Computed properties of ZnCd3P8 (P1)

ZnCd3P8 was modelled from CdP2 (Pna21) by replacing 25% of the Cd by Zn in an ordered pattern.

Structure relaxed by r2SCAN in a DFT program. Also run on that structure: the hybrid HSE06. Relaxed separately: PBEsol.

Computing times, on virtual CPUs of a shared AMD EPYC server
Method | k-points | One run
r2SCAN | 3×5×5 | 1.9 min on 1 CPU
PBEsol | 3×5×5 | 81 s on 1 CPU
HSE06 | 2×3×3 | 78 s on 1 CPU
One run is the wall time to compute the 12-atom cell from scratch, at fixed geometry with those k-points, plus any analysis of its bands, orbitals and charges, which differs between methods.

The formation energy's elemental references include orthorhombic P.

data_ZnCd3P8
_symmetry_space_group_name_H-M 'P1'
_symmetry_Int_Tables_number 1
_cell_length_a 5.156
_cell_length_b 5.341
_cell_length_c 9.762
_cell_angle_alpha 89.46
_cell_angle_beta 89.36
_cell_angle_gamma 89.92
loop_
_atom_site_label
_atom_site_fract_x
_atom_site_fract_y
_atom_site_fract_z
P1 0.86 0.2724 0.9843
P2 0.3454 0.74 0.9965
P3 0.3409 0.765 0.5095
P4 0.8477 0.2197 0.4997
P5 0.6743 0.5805 0.8735
P6 0.1571 0.4442 0.1142
P7 0.1446 0.0463 0.6319
P8 0.6487 0.9381 0.3826
Zn1 0.0047 0.9045 0.8529
Cd1 0.5047 0.1028 0.1501
Cd2 0.4916 0.3917 0.658
Cd3 0.9955 0.5948 0.3467

Property | r2SCAN | HSE06 | PBEsol
Band gap (eV) | 1.51 | 2.00 | 1.23
Formation energy (eV/atom) | −0.223 | n/a | −0.144
Volume per atom (Å³) | 22.40 | n/a | 21.89
Mean static permittivity | 10.5 | n/a | 11.5
Bulk modulus (GPa) | n/a | n/a | 66

In r2SCAN the gap is indirect; the valence edge is mainly P p; the conduction edge is mainly P p and P s. The machine-learned potential SevenNet-0 disagrees on the bulk modulus, giving 45 GPa.

At 0 K, r2SCAN finds no imaginary vibration at the zone centre. Its r2SCAN energy of mixing from CdP2 and ZnP2 in the Pna21 structure is +11 meV/atom.